Relaxed structures: MnSO4

Biaxial strain was applied to MnSO4 in the (001) plane. Positive strain is tensile. The atoms and the rest of the lattice relaxed, so that the only stress is the imposed one.

MnSO4 (Cmcm), spin-polarized, relaxed in r2SCAN:
{"group": "Cmcm", "cell": {"a": 5.286, "b": 8.059, "c": 6.796}, "sites": [["Mn", "4a", 0, 0, 0], ["O", "8f", 0, 0.2531, 0.5703], ["O", "8g", 0.2303, 0.4616, 0.75], ["S", "4c", 0, 0.3528, 0.75]]}

MnSO4 (Cmcm), -1.2% biaxial strain in the (001) plane, spin-polarized, relaxed in r2SCAN:
{"group": "Cmcm", "cell": {"a": 5.222, "b": 7.963, "c": 6.882}, "sites": [["Mn", "4a", 0, 0, 0], ["O", "8f", 0, 0.2553, 0.572], ["O", "8g", 0.2329, 0.4652, 0.75], ["S", "4c", 0, 0.3554, 0.75]]}

MnSO4 (Cmcm), -1.2% biaxial strain in the (001) plane, spin-polarized, relaxed in PBEsol:
{"group": "Cmcm", "cell": {"a": 5.213, "b": 7.968, "c": 6.864}, "sites": [["Mn", "4a", 0, 0, 0], ["O", "8f", 0, 0.2522, 0.0705], ["O", "8g", 0.2347, 0.4634, 0.25], ["S", "4c", 0, 0.3529, 0.25]]}

MnSO4 (Cmcm), -2.4% biaxial strain in the (001) plane, spin-polarized, relaxed in r2SCAN:
{"group": "Cmcm", "cell": {"a": 5.159, "b": 7.866, "c": 6.97}, "sites": [["Mn", "4a", 0, 0, 0], ["O", "8f", 0, 0.2576, 0.0737], ["O", "8g", 0.2356, 0.4689, 0.25], ["S", "4c", 0, 0.3581, 0.25]]}

MnSO4 (Cmcm), -2.4% biaxial strain in the (001) plane, spin-polarized, relaxed in PBEsol:
{"group": "Cmcm", "cell": {"a": 5.149, "b": 7.871, "c": 6.952}, "sites": [["Mn", "4a", 0, 0, 0], ["O", "8f", 0, 0.2545, 0.5722], ["O", "8g", 0.2373, 0.467, 0.75], ["S", "4c", 0, 0.3555, 0.75]]}

MnSO4 (Cmcm), -3.6% biaxial strain in the (001) plane, spin-polarized, relaxed in r2SCAN:
{"group": "Cmcm", "cell": {"a": 5.095, "b": 7.769, "c": 7.059}, "sites": [["Mn", "4a", 0, 0, 0], ["O", "8f", 0, 0.2601, 0.0754], ["O", "8g", 0.2382, 0.4728, 0.25], ["S", "4c", 0, 0.3609, 0.25]]}

MnSO4 (Cmcm), -3.6% biaxial strain in the (001) plane, spin-polarized, relaxed in PBEsol:
{"group": "Cmcm", "cell": {"a": 5.086, "b": 7.774, "c": 7.04}, "sites": [["Mn", "4a", 0, 0, 0], ["O", "8f", 0, 0.2569, 0.5739], ["O", "8g", 0.24, 0.4708, 0.75], ["S", "4c", 0, 0.3583, 0.75]]}

MnSO4 (Cmcm), -3.6% biaxial strain in the (001) plane, other dimensions held, spin-polarized, relaxed in r2SCAN:
{"group": "Cmcm", "cell": {"a": 5.095, "b": 7.769, "c": 6.796}, "sites": [["Mn", "4a", 0, 0, 0], ["O", "8f", 0, 0.263, 0.069], ["O", "8g", 0.2368, 0.4764, 0.25], ["S", "4c", 0, 0.3634, 0.25]]}

MnSO4 (Cmcm), -3.6% biaxial strain in the (001) plane, other dimensions held, spin-polarized, relaxed in PBEsol:
{"group": "Cmcm", "cell": {"a": 5.086, "b": 7.774, "c": 6.778}, "sites": [["Mn", "4a", 0, 0, 0], ["O", "8f", 0, 0.2603, 0.5674], ["O", "8g", 0.2386, 0.475, 0.75], ["S", "4c", 0, 0.3612, 0.75]]}
